Relaxed structures: PbTi2SnO6

In PbTi2SnO6, every Ti atom was replaced by Fe or Bi. Each began in the structure of PbTi2SnO6, and the atoms and the lattice relaxed within its symmetry.

PbFe2SnO6 (P4/mmm), spin-polarized, unstable to distortion according to a learned potential, relaxed in PBEsol (VASP):
{"group": "P4/mmm", "cell": {"a": 5.368, "c": 3.811}, "sites": [["Fe", "2e", 0, 0.5, 0.5], ["O", "2f", 0, 0.5, 0], ["O", "4k", 0.245, 0.245, 0.5], ["Pb", "1c", 0.5, 0.5, 0], ["Sn", "1a", 0, 0, 0]]}

PbBi2SnO6 (P4/mmm), unstable to distortion according to a learned potential, relaxed in PBEsol (VASP):
{"group": "P4/mmm", "cell": {"a": 6.097, "c": 4.302}, "sites": [["Bi", "2e", 0, 0.5, 0.5], ["O", "2f", 0, 0.5, 0], ["O", "4k", 0.2497, 0.2497, 0.5], ["Pb", "1c", 0.5, 0.5, 0], ["Sn", "1a", 0, 0, 0]]}
